Relaxed structures: NdTeCl

In NdTeCl, a fraction x of the Nd atoms was replaced by La. Every composition used one cell of 12 atoms with 4 of these sites, and the atoms and the lattice relaxed.

NdTeCl (P4/nmm), spin-polarized, relaxed in PBEsol (VASP):
{"group": "P4/nmm", "origin": 2, "cell": {"a": 4.408, "c": 8.047}, "sites": [["Cl", "2a", 0.25, 0.75, 0], ["Nd", "2c", 0.25, 0.25, 0.7631], ["Te", "2c", 0.25, 0.25, 0.3644]]}

NdTeCl (P4/nmm), spin-polarized, relaxed in r2SCAN (VASP):
{"group": "P4/nmm", "origin": 2, "cell": {"a": 4.492, "c": 8.146}, "sites": [["Cl", "2a", 0.25, 0.75, 0], ["Nd", "2c", 0.25, 0.25, 0.7604], ["Te", "2c", 0.25, 0.25, 0.3626]]}

LaTeCl (P4/nmm), relaxed in PBEsol (VASP):
{"group": "P4/nmm", "origin": 2, "cell": {"a": 4.477, "c": 8.203}, "sites": [["Cl", "2a", 0.25, 0.75, 0], ["La", "2c", 0.25, 0.25, 0.7603], ["Te", "2c", 0.25, 0.25, 0.3625]]}
